Relaxed structures: TaC

Shear strain was applied to TaC between [001] and [110]. The strain is the decrease of the right angle between them, in hundredths of a radian. Only the atoms relaxed in the strained cells.

TaC (F-43m), +2.25% shear strain between [001] and [110], relaxed in PBEsol:
{"group": "Cm", "cell": {"a": 5.805, "b": 3.387, "c": 3.387, "beta": 124.4}, "sites": [["C", "2a", 0.25, 0, 0.7471], ["Ta", "2a", 0.5, 0.5, 0.0029]]}

TaC (F-43m), +4.5% shear strain between [001] and [110], relaxed in PBEsol:
{"group": "Cm", "cell": {"a": 5.743, "b": 3.387, "c": 3.388, "beta": 123.54}, "sites": [["C", "2a", 0.2502, 0, 0.7443], ["Ta", "2a", 0.4998, 0.5, 0.0057]]}

TaC (F-43m), +6.75% shear strain between [001] and [110], relaxed in PBEsol:
{"group": "Cm", "cell": {"a": 5.681, "b": 3.387, "c": 3.389, "beta": 122.67}, "sites": [["C", "2a", 0.2504, 0, 0.7416], ["Ta", "2a", 0.4996, 0.5, 0.0084]]}
